Relaxed structures: Rb2TiF5

In Rb2TiF5, one Ti atom in 4 was replaced by Ru or Sn. All runs used one cell of 32 atoms, in which the atoms and the lattice relaxed.

Rb2TiF5 (P4/mmm), spin-polarized, relaxed in PBEsol (our DFT code):
{"group": "P4/mmm", "cell": {"a": 6.24, "c": 3.958}, "sites": [["F", "1b", 0, 0, 0.5], ["F", "4j", 0.2203, 0.2203, 0], ["Rb", "2e", 0, 0.5, 0.5], ["Ti", "1a", 0, 0, 0]]}

Rb2TiF5 (P4/mmm), spin-polarized, relaxed in WC (SIESTA):
{"group": "P4/mmm", "cell": {"a": 6.12, "c": 3.955}, "sites": [["F", "1b", 0, 0, 0.5], ["F", "4j", 0.2245, 0.2245, 0], ["Rb", "2e", 0, 0.5, 0.5], ["Ti", "1a", 0, 0, 0]]}

Ru substituting for Ti in Rb2TiF5 (P4/mmm), 1 in 4, spin-polarized, relaxed in r2SCAN (our DFT code):
{"group": "I4/mmm", "cell": {"a": 8.844, "c": 15.857}, "sites": [["F", "4e", 0, 0, 0.13], ["F", "4e", 0, 0, 0.3759], ["F", "8i", 0, 0.2344, 0], ["F", "8j", 0, 0.2175, 0.5], ["F", "16n", 0, 0.2166, 0.2532], ["Rb", "16m", 0.2425, 0.2425, 0.1196], ["Ru", "2a", 0, 0, 0], ["Ti", "2b", 0, 0, 0.5], ["Ti", "4e", 0, 0, 0.2526]]}

Ru substituting for Ti in Rb2TiF5 (P4/mmm), 1 in 4, spin-polarized, relaxed in PBEsol (our DFT code):
{"group": "I4/mmm", "cell": {"a": 8.83, "c": 15.77}, "sites": [["F", "4e", 0, 0, 0.129], ["F", "4e", 0, 0, 0.3757], ["F", "8i", 0, 0.2331, 0], ["F", "8j", 0, 0.2177, 0.5], ["F", "16n", 0, 0.2169, 0.2525], ["Rb", "16m", 0.2421, 0.2421, 0.1194], ["Ru", "2a", 0, 0, 0], ["Ti", "2b", 0, 0, 0.5], ["Ti", "4e", 0, 0, 0.2521]]}

Ru substituting for Ti in Rb2TiF5 (P4/mmm), 1 in 4, spin-polarized, relaxed in WC (SIESTA):
{"group": "I4/mmm", "cell": {"a": 8.667, "c": 15.786}, "sites": [["F", "4e", 0, 0, 0.1291], ["F", "4e", 0, 0, 0.3759], ["F", "8i", 0, 0.2374, 0], ["F", "8j", 0, 0.2217, 0.5], ["F", "16n", 0, 0.2212, 0.2526], ["Rb", "16m", 0.2428, 0.2428, 0.12], ["Ru", "2a", 0, 0, 0], ["Ti", "2b", 0, 0, 0.5], ["Ti", "4e", 0, 0, 0.2521]]}

Sn substituting for Ti in Rb2TiF5 (P4/mmm), 1 in 4, spin-polarized, relaxed in r2SCAN (our DFT code):
{"group": "I4/mmm", "cell": {"a": 8.944, "c": 16.463}, "sites": [["F", "4e", 0, 0, 0.1447], ["F", "4e", 0, 0, 0.3807], ["F", "8i", 0, 0.2562, 0], ["F", "8j", 0, 0.2142, 0.5], ["F", "16n", 0, 0.2138, 0.2624], ["Rb", "16m", 0.2461, 0.2461, 0.1194], ["Sn", "2a", 0, 0, 0], ["Ti", "2b", 0, 0, 0.5], ["Ti", "4e", 0, 0, 0.2615]]}

Sn substituting for Ti in Rb2TiF5 (P4/mmm), 1 in 4, spin-polarized, relaxed in PBEsol (our DFT code):
{"group": "I4/mmm", "cell": {"a": 8.944, "c": 16.425}, "sites": [["F", "4e", 0, 0, 0.1448], ["F", "4e", 0, 0, 0.3811], ["F", "8i", 0, 0.2555, 0], ["F", "8j", 0, 0.2139, 0.5], ["F", "16n", 0, 0.2136, 0.2631], ["Rb", "16m", 0.2464, 0.2464, 0.1189], ["Sn", "2a", 0, 0, 0], ["Ti", "2b", 0, 0, 0.5], ["Ti", "4e", 0, 0, 0.2619]]}

Sn substituting for Ti in Rb2TiF5 (P4/mmm), 1 in 4, spin-polarized, relaxed in WC (SIESTA):
{"group": "I4/mmm", "cell": {"a": 8.751, "c": 16.385}, "sites": [["F", "4e", 0, 0, 0.1439], ["F", "4e", 0, 0, 0.3808], ["F", "8i", 0, 0.2618, 0], ["F", "8j", 0, 0.2182, 0.5], ["F", "16n", 0, 0.2184, 0.2623], ["Rb", "16m", 0.246, 0.246, 0.1195], ["Sn", "2a", 0, 0, 0], ["Ti", "2b", 0, 0, 0.5], ["Ti", "4e", 0, 0, 0.2612]]}
